Relaxed structures: LiGaS2

In LiGaS2, a fraction x of the S atoms was replaced by Se. Every composition used one cell of 8 atoms with 4 of these sites, and the atoms and the lattice relaxed.

LiGaS2 (I-42d), relaxed in rSCAN (VASP):
{"group": "I-42d", "cell": {"a": 5.565, "c": 10.271}, "sites": [["Ga", "4b", 0, 0, 0.5], ["Li", "4a", 0, 0, 0], ["S", "8d", 0.2286, 0.75, 0.625]]}

LiGaS2 (I-42d), relaxed in mBEEF (VASP):
{"group": "I-42d", "cell": {"a": 5.548, "c": 10.28}, "sites": [["Ga", "4b", 0, 0, 0.5], ["Li", "4a", 0, 0, 0], ["S", "8d", 0.23, 0.75, 0.625]]}

LiGaS2 (I-42d), relaxed in HISS+SOC (our DFT code):
{"group": "I-42d", "cell": {"a": 5.551, "c": 10.234}, "sites": [["Ga", "4b", 0, 0, 0.5], ["Li", "4a", 0, 0, 0], ["S", "8d", 0.2267, 0.75, 0.625]]}

Li2Ga2SeS3 (C2), relaxed in HISS+SOC (our DFT code):
{"group": "C2", "cell": {"a": 11.743, "b": 5.592, "c": 5.66, "beta": 118.08}, "sites": [["Ga", "4c", 0.1266, 0.618, 0.8817], ["Li", "4c", 0.1322, 0.1351, 0.3706], ["S", "2a", 0, 0.3941, 0], ["S", "4c", 0.2499, 0.3702, 0.7775], ["Se", "2b", 0, 0.8594, 0.5]]}

LiGaSeS (I212121), relaxed in rSCAN (VASP):
{"group": "I2_12_12_1", "cell": {"a": 5.651, "b": 5.786, "c": 10.543}, "sites": [["Ga", "4c", 0, 0.25, 0.1224], ["Li", "4c", 0, 0.25, 0.6103], ["S", "4b", 0.25, 0.0304, 0], ["Se", "4a", 0.2412, 0.5, 0.25]]}

LiGaSeS (I212121), relaxed in mBEEF (VASP):
{"group": "I2_12_12_1", "cell": {"a": 5.648, "b": 5.75, "c": 10.643}, "sites": [["Ga", "4c", 0, 0.25, 0.122], ["Li", "4c", 0, 0.25, 0.6122], ["S", "4b", 0.25, 0.0282, 0], ["Se", "4a", 0.2411, 0.5, 0.25]]}

LiGaSeS (I212121), relaxed in HISS+SOC (our DFT code):
{"group": "I2_12_12_1", "cell": {"a": 5.631, "b": 5.762, "c": 10.5}, "sites": [["Ga", "4c", 0, 0.25, 0.1218], ["Li", "4c", 0, 0.25, 0.6109], ["S", "4b", 0.25, 0.0315, 0], ["Se", "4a", 0.2388, 0.5, 0.25]]}

Li2Ga2Se3S (C2), relaxed in HISS+SOC (our DFT code):
{"group": "C2", "cell": {"a": 12.025, "b": 5.807, "c": 5.742, "beta": 117.82}, "sites": [["Ga", "4c", 0.1234, 0.3821, 0.3789], ["Li", "4c", 0.118, 0.8649, 0.8564], ["S", "2b", 0, 0.5975, 0.5], ["Se", "2a", 0, 0.1497, 0], ["Se", "4c", 0.25, 0.6294, 0.266]]}

LiGaSe2 (I-42d), relaxed in rSCAN (VASP):
{"group": "I-42d", "cell": {"a": 5.861, "c": 10.854}, "sites": [["Ga", "4b", 0, 0, 0.5], ["Li", "4a", 0, 0, 0], ["Se", "8d", 0.2316, 0.75, 0.625]]}

LiGaSe2 (I-42d), relaxed in mBEEF (VASP):
{"group": "I-42d", "cell": {"a": 5.853, "c": 10.927}, "sites": [["Ga", "4b", 0, 0, 0.5], ["Li", "4a", 0, 0, 0], ["Se", "8d", 0.2328, 0.75, 0.625]]}

LiGaSe2 (I-42d), relaxed in HISS+SOC (our DFT code):
{"group": "I-42d", "cell": {"a": 5.848, "c": 10.781}, "sites": [["Ga", "4b", 0, 0, 0.5], ["Li", "4a", 0, 0, 0], ["Se", "8d", 0.2295, 0.75, 0.625]]}
